Relaxed structures: Ag2Ni3Sn2

Films of Ag2Ni3Sn2 with (010) faces were cut to different thicknesses. Each has the bulk's composition, and bare surfaces. Indices refer to the conventional cell of the ordered crystal (Cm). The in-plane lattice was held at the bulk's, and all atoms relaxed.

Ag2Ni3Sn2 (Cm), relaxed in r2SCAN:
{"group": "Cm", "cell": {"a": 12.097, "b": 4.047, "c": 5.156, "beta": 112.93}, "sites": [["Ag", "2a", 0.0542, 0.5, 0.3184], ["Ag", "2a", 0.3455, 0.5, 0.2174], ["Ni", "2a", 0.0062, 0, 0.9699], ["Ni", "2a", 0.2055, 0, 0.335], ["Ni", "2a", 0.2826, 0.5, 0.6626], ["Sn", "2a", 0.1813, 0, 0.8143], ["Sn", "2a", 0.4246, 0, 0.6824]]}

The (010) surface of Ag2Ni3Sn2 (Cm), 4.0 Å film, relaxed in r2SCAN:
14
Lattice="11.1497 0.0246 0 -0.2173 5.1518 0 0 0 15.006" pbc="T T F"
Sn 0.713 3.898 6.103
Ag 10.374 1.501 6.398
Sn 3.718 0.648 6.497
Ni 3.226 3.209 6.638
Ni 7.779 1.988 6.836
Ni 5.478 2.358 6.832
Ag 6.975 4.515 6.863
Ag 1.508 1.927 8.143
Ni 2.095 4.551 8.17
Ni -0.205 4.922 8.174
Ni 8.909 0.646 8.368
Sn 9.184 3.236 8.509
Ag 4.691 4.065 8.608
Sn 6.397 1.335 8.903

The (010) surface of Ag2Ni3Sn2 (Cm), 4.0 Å film, relaxed in PBEsol:
14
Lattice="11.0017 0.0005 0 -0.2256 5.1476 0 0 0 15.006" pbc="T T F"
Sn 0.634 3.911 6.188
Ag 10.269 1.445 6.444
Sn 3.664 0.636 6.52
Ni 3.15 3.21 6.619
Ni 5.397 2.379 6.724
Ni 7.69 1.956 6.782
Ag 6.912 4.481 6.853
Ag 1.524 1.907 8.153
Ni 2.076 4.529 8.224
Ni -0.216 4.953 8.282
Ni 8.764 0.636 8.387
Sn 9.052 3.21 8.486
Ag 4.655 4.018 8.562
Sn 6.248 1.338 8.818

The (010) surface of Ag2Ni3Sn2 (Cm), 6.0 Å film, relaxed in r2SCAN:
21
Lattice="11.1497 0.0246 0 -0.2173 5.1518 0 0 0 17.012" pbc="T T F"
Sn 0.662 3.836 6.385
Ag 10.437 1.309 6.532
Ni 5.433 2.445 6.454
Sn 3.613 0.699 6.564
Ag 7.089 4.529 6.645
Ni 7.848 2.032 6.687
Ni 3.144 3.259 6.711
Ni 8.828 0.618 8.506
Sn 6.258 1.405 8.506
Ag 1.575 1.924 8.506
Sn 9.112 3.252 8.506
Ag 4.876 4.039 8.506
Ni 2.205 4.556 8.506
Ni -0.198 4.902 8.506
Ni 7.848 2.032 10.325
Ni 3.144 3.259 10.301
Sn 3.613 0.699 10.448
Ag 7.089 4.529 10.367
Ag 10.437 1.309 10.48
Ni 5.433 2.445 10.558
Sn 0.662 3.836 10.627

The (010) surface of Ag2Ni3Sn2 (Cm), 6.0 Å film, relaxed in PBEsol:
21
Lattice="11.0017 0.0005 0 -0.2256 5.1476 0 0 0 17.012" pbc="T T F"
Sn 0.617 3.816 6.395
Ag 10.31 1.29 6.549
Ni 5.361 2.449 6.452
Sn 3.562 0.688 6.578
Ni 7.747 2.009 6.681
Ni 3.093 3.242 6.714
Ag 6.992 4.51 6.683
Ni 8.708 0.613 8.506
Sn 6.157 1.384 8.506
Ag 1.554 1.918 8.506
Sn 8.985 3.235 8.506
Ag 4.807 4.011 8.506
Ni 2.166 4.538 8.506
Ni -0.205 4.922 8.506
Ni 7.747 2.009 10.331
Ni 3.093 3.242 10.298
Ag 6.992 4.51 10.329
Sn 3.562 0.688 10.434
Ag 10.31 1.29 10.463
Ni 5.361 2.449 10.56
Sn 0.617 3.816 10.617

The (010) surface of Ag2Ni3Sn2 (Cm), 8.0 Å film, relaxed in r2SCAN:
28
Lattice="11.1497 0.0246 0 -0.2173 5.1518 0 0 0 19.018" pbc="T T F"
Sn 0.715 3.858 6.307
Sn 3.586 0.678 6.505
Ag 10.436 1.418 6.475
Ni 5.43 2.375 6.548
Ni 7.826 2.016 6.684
Ni 3.179 3.251 6.659
Ag 7.011 4.509 6.687
Ni 10.906 4.986 8.36
Ni 8.842 0.659 8.455
Ag 1.651 1.919 8.479
Sn 9.034 3.278 8.511
Ni 2.229 4.542 8.473
Sn 6.322 1.368 8.594
Ag 4.826 3.965 8.584
Ag 10.509 1.402 10.434
Sn 0.639 3.931 10.424
Sn 3.568 0.69 10.507
Ni 7.912 1.979 10.545
Ag 7.117 4.508 10.539
Ni 3.158 3.222 10.563
Ni 5.44 2.398 10.658
Ag 1.545 1.92 12.331
Ni 2.142 4.579 12.334
Ni 8.863 0.688 12.359
Sn 9.052 3.266 12.513
Ag 4.753 3.982 12.543
Ni 10.897 4.963 12.47
Sn 6.399 1.295 12.711

The (010) surface of Ag2Ni3Sn2 (Cm), 8.0 Å film, relaxed in PBEsol:
28
Lattice="11.0017 0.0005 0 -0.2256 5.1476 0 0 0 19.018" pbc="T T F"
Sn 0.657 3.843 6.331
Sn 3.529 0.674 6.543
Ag 10.313 1.385 6.517
Ni 5.353 2.394 6.526
Ni 7.735 1.99 6.683
Ni 3.112 3.241 6.686
Ag 6.941 4.48 6.73
Ni 10.762 4.973 8.389
Ni 8.72 0.643 8.487
Ag 1.615 1.92 8.506
Sn 8.919 3.256 8.521
Ni 2.188 4.53 8.499
Sn 6.207 1.338 8.566
Ag 4.77 3.943 8.577
Ag 10.383 1.369 10.441
Sn 3.531 0.682 10.497
Ni 7.801 1.957 10.519
Ni 3.106 3.217 10.531
Sn 0.594 3.912 10.452
Ag 7.003 4.494 10.512
Ni 5.374 2.399 10.629
Ni 8.726 0.668 12.332
Ag 1.553 1.906 12.288
Ni 2.121 4.564 12.335
Sn 8.917 3.248 12.475
Ag 4.699 3.958 12.501
Ni 10.741 4.968 12.492
Sn 6.27 1.269 12.687

The (010) surface of Ag2Ni3Sn2 (Cm), 10.0 Å film, relaxed in r2SCAN:
35
Lattice="11.1497 0.0246 0 -0.2173 5.1518 0 0 0 21.0241" pbc="T T F"
Sn 0.69 3.912 6.317
Sn 3.58 0.691 6.527
Ag 10.48 1.392 6.526
Ni 5.43 2.393 6.503
Ni 7.852 1.998 6.656
Ni 3.15 3.26 6.658
Ag 7.054 4.486 6.667
Ni 10.912 4.949 8.443
Ni 8.849 0.633 8.48
Sn 6.341 1.357 8.527
Ag 1.602 1.934 8.47
Sn 9.062 3.246 8.495
Ag 4.823 4.007 8.53
Ni 2.214 4.548 8.476
Sn 3.447 0.739 10.512
Ag 10.489 1.335 10.512
Ni 7.919 1.974 10.512
Ni 5.369 2.425 10.512
Ni 3.145 3.29 10.512
Sn 0.669 3.891 10.512
Ag 7.131 4.496 10.512
Ni 8.849 0.633 12.544
Sn 6.341 1.357 12.497
Sn 9.062 3.246 12.529
Ag 4.823 4.007 12.494
Ni 2.214 4.548 12.548
Ag 1.602 1.934 12.555
Ni 10.912 4.949 12.581
Ni 7.852 1.998 14.368
Ni 3.15 3.26 14.366
Ag 7.054 4.486 14.357
Sn 3.58 0.691 14.497
Ag 10.48 1.392 14.498
Ni 5.43 2.393 14.521
Sn 0.69 3.912 14.707

The (010) surface of Ag2Ni3Sn2 (Cm), 10.0 Å film, relaxed in PBEsol:
35
Lattice="11.0017 0.0005 0 -0.2256 5.1476 0 0 0 21.0241" pbc="T T F"
Sn 0.638 3.886 6.346
Ni 5.356 2.409 6.506
Sn 3.528 0.686 6.562
Ag 10.345 1.37 6.564
Ni 7.754 1.978 6.672
Ni 3.093 3.249 6.686
Ag 6.974 4.465 6.719
Ni 8.723 0.622 8.513
Sn 6.225 1.325 8.526
Ag 1.581 1.929 8.5
Sn 8.938 3.229 8.522
Ag 4.763 3.979 8.543
Ni 2.177 4.534 8.499
Ni 10.763 4.943 8.459
Sn 3.414 0.733 10.512
Ag 10.369 1.308 10.512
Ni 7.808 1.948 10.512
Ni 5.313 2.427 10.512
Ni 3.095 3.28 10.512
Sn 0.625 3.859 10.512
Ag 7.021 4.481 10.512
Ni 8.723 0.622 12.511
Sn 6.225 1.325 12.498
Ag 1.581 1.929 12.524
Sn 8.938 3.229 12.502
Ag 4.763 3.979 12.481
Ni 2.177 4.534 12.525
Ni 10.763 4.943 12.565
Ni 3.093 3.249 14.338
Ag 6.974 4.465 14.305
Ni 7.754 1.978 14.352
Sn 3.528 0.686 14.462
Ag 10.345 1.37 14.46
Ni 5.356 2.409 14.518
Sn 0.638 3.886 14.678
